Computed properties of YNi2Ge (P63/mmc)

This crystal was derived from YNi2Ga (P63/mmc) by replacing Ga by Ge.

Method
Our DFT code relaxed the cell in r2SCAN, with our DFT code's soft PAW datasets, plane waves to 500 eV, Gaussian smearing of 0.1 eV. A copy was also relaxed with PBEsol (our DFT code).

Computing times, on virtual CPUs of a shared Intel Xeon server
Method | k-points | One run
r2SCAN (our DFT code) | 11×11×4 | 77 s on 1 CPU
PBEsol (our DFT code) | 11×11×4 | 47 s on 1 CPU
LAK (VASP) | 11×11×4 | not given
HSE06 (our DFT code) | 9×9×3 | 51 s on 6 CPUs
One run is the wall time to compute the 8-atom cell from scratch, at fixed geometry with those k-points, plus any analysis of its bands, orbitals and charges, which differs between methods.

The properties listed below are for a state with no moment on Ni. The resistivity is only the part that phonons cause in a perfect, ordered crystal, by the Boltzmann equation with harmonic phonons and no thermal expansion. In tests, half of 74 compounds measured 1.1 to 2 times r2SCAN's value, or 1.2 to 2.1 times PBEsol's, in part from their defects. A quarter measured more, carbides often several times as much, and a few about a third less than was computed. The mean over directions is the inverse of the mean conductivity, and is near a polycrystal's value.

Structure
{"space_group": "P63/mmc (No. 194)", "abc_angstrom": [4.052, 4.052, 9.13], "angles": [90, 90, 120], "sites": [["Ni", "4f", 0.6667, 0.3333, 0.0584], ["Ge", "2a", 0, 0, 0], ["Y", "2c", 0.3333, 0.6667, 0.25]]}

Stability
At 0 K, r2SCAN finds no imaginary vibration in a supercell of 256 atoms.

Properties
Formation energy (eV/atom): r2SCAN gives −0.609, PBEsol gives −0.636
Volume per atom (Å³): r2SCAN gives 16.22, PBEsol gives 15.79
Resistivity from phonons at 300 K (mean over directions), in μΩ cm: r2SCAN gives 15.5, PBEsol gives 15.9
Bulk modulus (GPa): PBEsol gives 104

It has no band gap in r2SCAN. It has none in HSE06 either.